KH2OBrCl2 (Pc)

KH2OBrCl2 was derived from KH2OBr3 (Pc; itself made from KH2OI3 by substitution) by replacing 66.7% of the Br by Cl in an ordered pattern.

Structure relaxed by PBEsol in the program VASP. Also run on that structure: the hybrid HSE06@PBE (GPAW) and MS2 (VASP).

Computing times, on virtual CPUs of a shared server
Method | k-points | One run
PBEsol (VASP) | 7×3×3 | not given
MS2 (VASP) | 7×3×3 | not given
HSE06@PBE (GPAW) | 4×2×2 | 2.9 min on 6 CPUs
One run is the wall time to compute the 14-atom cell from scratch, at fixed geometry with those k-points, plus any analysis of its bands, orbitals and charges, which differs between methods.

The cell's proportions changed by 44% as it relaxed. The formation energy's elemental references include the Br2 molecule.

The crystal is monoclinic, Pc (No. 7), with a = 4.262 Å, b = 8.622 Å, c = 9.468 Å, β = 94.4°. Its sites are H 2a (0.565, 0.204, 0.360), 2a (0.559, 0.381, 0.321); O 2a (0.568, 0.276, 0.279); K 2a (0.036, 0.220, 0.105); Cl 2a (0.505, 0.604, 0.416), 2a (0.524, 0.040, 0.527); Br 2a (0.516, 0.217, 0.721). K has 4 Cl at 3.16 to 3.19 and 2 O at 2.72 to 2.74 Å.

The machine-learned potential MACE-MPA-0 relaxes the crystal into a higher symmetry, or very nearly so.

Property | Method and value
Band gap (eV) | PBEsol gives 2.52, HSE06@PBE gives 3.79, MS2 gives 3.12
Formation energy (eV/atom) | PBEsol gives −1.116
Volume per atom (Å³) | PBEsol gives 24.78

In PBEsol the gap is nearly direct; the valence edge is mainly Br p and Cl p; the conduction edge is mainly Br p and Cl p.